Relaxed structures: Pb4Zn2S3Se3

In Pb4Zn2S3Se3, every Pb atom was replaced by Cd or Sn. Each began in the structure of Pb4Zn2S3Se3, and the atoms and the lattice relaxed within its symmetry.

Pb4Zn2S3Se3 (C2/m), unstable to distortion according to a learned potential, relaxed in r2SCAN (VASP):
{"group": "C2/m", "cell": {"a": 21.319, "b": 3.957, "c": 7.488, "beta": 108.76}, "sites": [["Pb", "4i", 0.0871, 0, 0.9157], ["Pb", "4i", 0.0931, 0.5, 0.4119], ["S", "2b", 0, 0.5, 0], ["S", "4i", 0.1826, 0.5, 0.8349], ["Se", "2c", 0, 0, 0.5], ["Se", "4i", 0.1826, 0, 0.3031], ["Zn", "4i", 0.2396, 0.5, 0.1749]]}

Pb4Zn2S3Se3 (C2/m), unstable to distortion according to a learned potential, relaxed in PBEsol (VASP):
{"group": "C2/m", "cell": {"a": 21.058, "b": 3.926, "c": 7.353, "beta": 109.04}, "sites": [["Pb", "4i", 0.0879, 0, 0.9177], ["Pb", "4i", 0.0928, 0.5, 0.4121], ["S", "2b", 0, 0.5, 0], ["S", "4i", 0.1824, 0.5, 0.8345], ["Se", "2c", 0, 0, 0.5], ["Se", "4i", 0.1848, 0, 0.3123], ["Zn", "4i", 0.241, 0.5, 0.1822]]}

Cd4Zn2S3Se3 (C2/m), unstable to distortion according to a learned potential, relaxed in PBEsol (VASP):
{"group": "C2/m", "cell": {"a": 19.965, "b": 3.765, "c": 6.713, "beta": 109.51}, "sites": [["Cd", "4i", 0.0839, 0, 0.2461], ["Cd", "4i", 0.0887, 0.5, 0.7662], ["S", "2b", 0, 0.5, 0], ["S", "4i", 0.1742, 0.5, 0.5201], ["Se", "2c", 0, 0, 0.5], ["Se", "4i", 0.1763, 0, 0.0318], ["Zn", "4i", 0.2485, 0, 0.7121]]}

Sn4Zn2S3Se3 (C2/m), unstable to distortion according to a learned potential, relaxed in PBEsol (VASP):
{"group": "C2/m", "cell": {"a": 20.582, "b": 3.911, "c": 7.109, "beta": 109.1}, "sites": [["S", "2b", 0, 0.5, 0], ["S", "4i", 0.1799, 0.5, 0.8363], ["Se", "2c", 0, 0, 0.5], ["Se", "4i", 0.1824, 0, 0.3234], ["Sn", "4i", 0.0878, 0, 0.9228], ["Sn", "4i", 0.0913, 0.5, 0.4157], ["Zn", "4i", 0.2456, 0.5, 0.1994]]}

Sn4Zn2S3Se3 (C2/m), held on the lattice of Pb4Zn2S3Se3, relaxed in r2SCAN (VASP):
{"group": "C2/m", "cell": {"a": 21.302, "b": 3.96, "c": 7.489, "beta": 108.69}, "sites": [["S", "2b", 0, 0.5, 0], ["S", "4i", 0.1814, 0.5, 0.8349], ["Se", "2c", 0, 0, 0.5], ["Se", "4i", 0.1772, 0, 0.2953], ["Sn", "4i", 0.0866, 0.5, 0.3969], ["Sn", "4i", 0.0889, 0, 0.9168], ["Zn", "4i", 0.2386, 0.5, 0.1716]]}

Sn4Zn2S3Se3 (C2/m), held on the lattice of Pb4Zn2S3Se3, relaxed in PBEsol (VASP):
{"group": "C2/m", "cell": {"a": 21.037, "b": 3.93, "c": 7.347, "beta": 108.98}, "sites": [["S", "2b", 0, 0.5, 0], ["S", "4i", 0.1808, 0.5, 0.832], ["Se", "2c", 0, 0, 0.5], ["Se", "4i", 0.1796, 0, 0.3045], ["Sn", "4i", 0.0874, 0, 0.9183], ["Sn", "4i", 0.0898, 0.5, 0.4074], ["Zn", "4i", 0.2411, 0.5, 0.1789]]}
